Relaxed structures: Fe3Pb

In Fe3Pb, every Fe atom was replaced by Mn or Ni. Each began in the structure of Fe3Pb, and the atoms and the lattice relaxed within its symmetry.

Fe3Pb (P63/mmc), spin-polarized, relaxed in LDA (VASP):
{"group": "P6_3/mmc", "cell": {"a": 5.478, "c": 4.188}, "sites": [["Fe", "6h", 0.145, 0.29, 0.75], ["Pb", "2c", "1/3", "2/3", 0.25]]}

Fe3Pb (P63/mmc), spin-polarized, relaxed in MS-B86bl (VASP):
{"group": "P6_3/mmc", "cell": {"a": 5.645, "c": 4.327}, "sites": [["Fe", "6h", 0.1435, 0.287, 0.75], ["Pb", "2c", "1/3", "2/3", 0.25]]}

Fe3Pb (P63/mmc), spin-polarized, relaxed in HSE06 (our DFT code):
{"group": "P6_3/mmc", "cell": {"a": 5.811, "c": 4.341}, "sites": [["Fe", "6h", 0.1436, 0.2872, 0.75], ["Pb", "2c", "1/3", "2/3", 0.25]]}

Ni3Pb (P63/mmc), relaxed in PBEsol (our DFT code):
{"group": "P6_3/mmc", "cell": {"a": 5.358, "c": 4.237}, "sites": [["Ni", "6h", 0.1551, 0.3101, 0.75], ["Pb", "2c", "1/3", "2/3", 0.25]]}

Ni3Pb (P63/mmc), relaxed in LDA (VASP):
{"group": "P6_3/mmc", "cell": {"a": 5.307, "c": 4.196}, "sites": [["Ni", "6h", 0.155, 0.3099, 0.75], ["Pb", "2c", "1/3", "2/3", 0.25]]}

Ni3Pb (P63/mmc), relaxed in MS-B86bl (VASP):
{"group": "P6_3/mmc", "cell": {"a": 5.37, "c": 4.265}, "sites": [["Ni", "6h", 0.1549, 0.3098, 0.75], ["Pb", "2c", "1/3", "2/3", 0.25]]}

Ni3Pb (P63/mmc), relaxed in HSE06 (our DFT code):
{"group": "P6_3/mmc", "cell": {"a": 5.345, "c": 4.275}, "sites": [["Ni", "6h", 0.1574, 0.3147, 0.75], ["Pb", "2c", "1/3", "2/3", 0.25]]}
